Computed properties of NbTi2SiC4 (Pm)

NbTi2SiC4 was derived from WTi2SiC4 (Pm; itself made from SiC by substitution) by replacing W by Nb.

Method
The geometry is from r2SCAN (500 eV cutoff) under symmetry constraints. Values from the hybrid HSE06, PBEsol and the machine-learned potential MACE-MPA-0 follow a separate relaxation.

Computing times, on virtual CPUs of a shared AMD EPYC server
Method | k-points | One run
r2SCAN | 5×10×3 | 2 min on 1 CPU
PBEsol | 5×10×3 | 70 s on 1 CPU
r2SCAN+SOC | 5×10×3 | 2.3 min on 2 CPUs
HSE06 | 5×10×3 | 1.7 min on 4 CPUs
MACE-MPA-0 | n/a | under 1 s on 1 CPU
One run is the wall time to compute the 16-atom cell from scratch, at fixed geometry with those k-points, plus any analysis of its bands, orbitals and charges, which differs between methods.

The cell's proportions changed by 35% as it relaxed. A machine-learned potential finds that this structure, once disturbed, distorts and gains at least 227 meV per atom. The formation energy's elemental references include diamond-cubic C. HSE06 tends to make a metal's bands too wide and its moments too large, so a GGA is often nearer to measurement. The density of states is a broadened average over interpolated bands, and can be 20% or more from the value at the Fermi level itself.

Structure
The crystal is monoclinic (Pm). Its primitive cell in extended XYZ format, in Å:
16
Lattice="6.3526 0 0.0576 0 3.3243 0 0.0872 0 8.8809" pbc="T T T"
C 4.525 0 2.673
C 5.177 1.662 6.794
C 0.309 0 4.75
C 0.005 0 0.258
C 0.936 1.662 2.403
C 2.087 0 7.061
C 3.053 1.662 4.727
C 3.218 1.662 0.508
Si 0.05 0 2.173
Si 2.123 0 5.047
Ti 4.323 0 0.463
Ti 1.187 1.662 0.285
Ti 3.14 1.662 2.588
Ti 3.207 1.662 6.875
Nb 5.39 1.662 4.531
Nb 6.305 0 6.955

Properties
Method | Formation energy (eV/atom) | Volume per atom (Å³) | Density of states within 0.4 eV of E_F (states/eV per atom)
r2SCAN | −0.218 | 11.72 | 0.36
HSE06 | −0.153 | 11.54 | 0.23
PBEsol | −0.101 | 11.37 | 0.37
MACE-MPA-0 | −0.132 | 11.64 | n/a

It has no band gap in r2SCAN, and the states at the Fermi level are mainly Ti d and Nb d. It has none in HSE06 either.